W3MoGeSi7 (P4mm)

The starting structure is that of WSi2 (I4/mmm), with 1/4 of the W replaced by Mo and 1/8 of the Si replaced by Ge in one ordered arrangement.

We optimised the atoms and lattice with plane-wave PBEsol, keeping the symmetry.

Computing times, on virtual CPUs of a shared AMD EPYC server
Method | k-points | One run
PBEsol | 10×10×2 | 44 s on 1 CPU
r2SCAN | 10×10×2 | 95 s on 1 CPU
HSE06 | 10×10×2 | 2.4 min on 4 CPUs
HSE12s+SOC | 10×10×2 | 5.5 min on 16 CPUs
PBEsol+DMFT (w2dynamics) | 12×12×2 | not given
One run is the wall time to compute the 12-atom cell from scratch, at fixed geometry with those k-points, plus any analysis of its bands, orbitals and charges, which differs between methods. DMFT's k-points and times are for primitive cells, which can have fewer atoms, and one run covers its bands and all the iterations of its loop.

The resistivity is only the part that phonons cause in a perfect, ordered crystal, by the Boltzmann equation with harmonic phonons and no thermal expansion. In tests, half of 74 compounds measured 1.1 to 2 times r2SCAN's value, or 1.2 to 2.1 times PBEsol's, in part from their defects. A quarter measured more, carbides often several times as much, and a few about a third less than was computed. Spin-orbit coupling is left out, and can matter with W: in tests with Ta, W, Re, Ir and Pt, leaving it out put the resistivity 4 to 36% low. The mean over directions is the inverse of the mean conductivity, and is near a polycrystal's value.

The crystal is tetragonal (P4mm). Its primitive cell in POSCAR format:
W3MoGeSi7
1.0
3.2119 0 0
0 3.2119 0
0 0 15.7332
Si Ge Mo W
7 1 1 3
Direct
0 0 0.8315
0 0 0.6668
0.5 0.5 0.5828
0.5 0.5 0.4184
0 0 0.3348
0 0 0.1709
0.5 0.5 0.9148
0.5 0.5 0.0816
0 0 0.9965
0.5 0.5 0.7486
0 0 0.5004
0.5 0.5 0.2527

Property | PBEsol
Formation energy (eV/atom) | −0.434
Volume per atom (Å³) | 13.53
Resistivity from phonons at 300 K (mean over directions), in μΩ cm | 13.1
Bulk modulus (GPa) | 223

It has no band gap in PBEsol, and the states at the Fermi level are mainly W d and Mo d. It has none in HSE06 or HSE12s+SOC either. r2SCAN in a DFT program disagrees on the formation energy, giving −0.295 eV/atom. Dynamical mean-field theory (PBEsol+DMFT in w2dynamics; U = 3.2 eV and J = 0.53 eV on Mo d) describes the paramagnet at 600 K. Such results depend on U and J. The paramagnet is a Fermi liquid. It has a mass enhancement of 1.0 and no large unscreened d moment.

At 0 K, PBEsol finds no imaginary vibration in a supercell of 384 atoms.